Relaxed structures: BaRhPtIn2

One point defect at a time was put into BaRhPtIn2: Rh vacancy; Ba vacancy; Pt vacancy. The perfect cell has 30 atoms. Its lattice was held, and the atoms relaxed.

BaRhPtIn2 (P4/nmm), relaxed in PBEsol:
{"group": "P4/nmm", "origin": 2, "cell": {"a": 4.637, "c": 10.858}, "sites": [["Ba", "2c", 0.25, 0.25, 0.7671], ["In", "2b", 0.25, 0.75, 0.5], ["In", "2c", 0.25, 0.25, 0.1185], ["Pt", "2c", 0.25, 0.25, 0.3678], ["Rh", "2a", 0.25, 0.75, 0]]}

A neutral Rh vacancy in BaRhPtIn2 (P4/nmm), 30-atom cell, relaxed in r2SCAN:
{"group": "C222", "cell": {"a": 6.636, "b": 19.908, "c": 10.895}, "sites": [["Ba", "4k", 0.25, 0.25, 0.2369], ["Ba", "8l", 0.2411, 0.4172, 0.7658], ["In", "2c", 0, 0.5, 0.5], ["In", "2d", 0, 0, 0.5], ["In", "4h", 0, 0.1646, 0.5], ["In", "4h", 0, 0.336, 0.5], ["In", "4k", 0.25, 0.25, 0.8757], ["In", "8l", 0.2411, 0.084, 0.1082], ["Pt", "4k", 0.25, 0.25, 0.6253], ["Pt", "8l", 0.2474, 0.0815, 0.3631], ["Rh", "2b", 0, 0.5, 0], ["Rh", "4g", 0, 0.1723, 0], ["Rh", "4g", 0, 0.3318, 0]]}

A neutral Rh vacancy in BaRhPtIn2 (P4/nmm), 30-atom cell, relaxed in PBEsol:
{"group": "C222", "cell": {"a": 6.557, "b": 19.672, "c": 10.858}, "sites": [["Ba", "4k", 0.25, 0.25, 0.2367], ["Ba", "8l", 0.237, 0.4172, 0.7663], ["In", "2c", 0, 0.5, 0.5], ["In", "2d", 0, 0, 0.5], ["In", "4h", 0, 0.1638, 0.5], ["In", "4h", 0, 0.3368, 0.5], ["In", "4k", 0.25, 0.25, 0.8718], ["In", "8l", 0.236, 0.0834, 0.1068], ["Pt", "4k", 0.25, 0.25, 0.6244], ["Pt", "8l", 0.2471, 0.0811, 0.3603], ["Rh", "2b", 0, 0.5, 0], ["Rh", "4g", 0, 0.1742, 0], ["Rh", "4g", 0, 0.3315, 0]]}

A neutral Ba vacancy in BaRhPtIn2 (P4/nmm), 30-atom cell, relaxed in r2SCAN:
{"group": "Cmm2", "cell": {"a": 6.636, "b": 19.908, "c": 10.895}, "sites": [["Ba", "2b", 0, 0.5, 0.7661], ["Ba", "4e", 0, 0.1634, 0.7682], ["Ba", "4e", 0, 0.3313, 0.2322], ["In", "2a", 0, 0, 0.9032], ["In", "2b", 0, 0.5, 0.1313], ["In", "4c", 0.25, 0.25, 0.5018], ["In", "4e", 0, 0.1587, 0.1151], ["In", "4e", 0, 0.33, 0.8775], ["In", "8f", 0.2398, 0.0816, 0.4934], ["Pt", "2a", 0, 0, 0.6391], ["Pt", "2b", 0, 0.5, 0.3763], ["Pt", "4e", 0, 0.1697, 0.3669], ["Pt", "4e", 0, 0.3355, 0.6252], ["Rh", "4c", 0.25, 0.25, 0.0039], ["Rh", "8f", 0.229, 0.4164, 0.9991]]}

A neutral Ba vacancy in BaRhPtIn2 (P4/nmm), 30-atom cell, relaxed in PBEsol:
{"group": "Cmm2", "cell": {"a": 6.557, "b": 19.672, "c": 10.858}, "sites": [["Ba", "2b", 0, 0.5, 0.7653], ["Ba", "4e", 0, 0.163, 0.7695], ["Ba", "4e", 0, 0.3302, 0.2312], ["In", "2a", 0, 0, 0.9013], ["In", "2b", 0, 0.5, 0.1364], ["In", "4c", 0.25, 0.25, 0.5017], ["In", "4e", 0, 0.1567, 0.1143], ["In", "4e", 0, 0.329, 0.8755], ["In", "8f", 0.2392, 0.0824, 0.4945], ["Pt", "2a", 0, 0, 0.641], ["Pt", "2b", 0, 0.5, 0.3786], ["Pt", "4e", 0, 0.1699, 0.3642], ["Pt", "4e", 0, 0.3353, 0.6265], ["Rh", "4c", 0.25, 0.25, 0.0054], ["Rh", "8f", 0.224, 0.4173, 0.9977]]}

A neutral Pt vacancy in BaRhPtIn2 (P4/nmm), 30-atom cell, relaxed in r2SCAN:
{"group": "Cmm2", "cell": {"a": 6.636, "b": 19.908, "c": 10.895}, "sites": [["Ba", "2a", 0, 0, 0.237], ["Ba", "2b", 0, 0.5, 0.7715], ["Ba", "4e", 0, 0.1663, 0.7659], ["Ba", "4e", 0, 0.3325, 0.2345], ["In", "2a", 0, 0, 0.9074], ["In", "2b", 0, 0.5, 0.1206], ["In", "4c", 0.25, 0.25, 0.5009], ["In", "4e", 0, 0.1666, 0.1152], ["In", "4e", 0, 0.3311, 0.875], ["In", "8f", 0.2462, 0.0821, 0.4991], ["Pt", "2b", 0, 0.5, 0.3705], ["Pt", "4e", 0, 0.1655, 0.368], ["Pt", "4e", 0, 0.3358, 0.6256], ["Rh", "4c", 0.25, 0.25, 0.997], ["Rh", "8f", 0.2385, 0.4139, 0]]}

A neutral Pt vacancy in BaRhPtIn2 (P4/nmm), 30-atom cell, relaxed in PBEsol:
{"group": "Cmm2", "cell": {"a": 6.557, "b": 19.672, "c": 10.858}, "sites": [["Ba", "2a", 0, 0, 0.2348], ["Ba", "2b", 0, 0.5, 0.7735], ["Ba", "4e", 0, 0.1655, 0.7662], ["Ba", "4e", 0, 0.3333, 0.2364], ["In", "2a", 0, 0, 0.908], ["In", "2b", 0, 0.5, 0.1196], ["In", "4c", 0.25, 0.25, 0.5013], ["In", "4e", 0, 0.167, 0.1176], ["In", "4e", 0, 0.3298, 0.8711], ["In", "8f", 0.2434, 0.0804, 0.5008], ["Pt", "2b", 0, 0.5, 0.3675], ["Pt", "4e", 0, 0.1652, 0.3679], ["Pt", "4e", 0, 0.3367, 0.6248], ["Rh", "4c", 0.25, 0.25, 0.9971], ["Rh", "8f", 0.2367, 0.4124, 0.999]]}
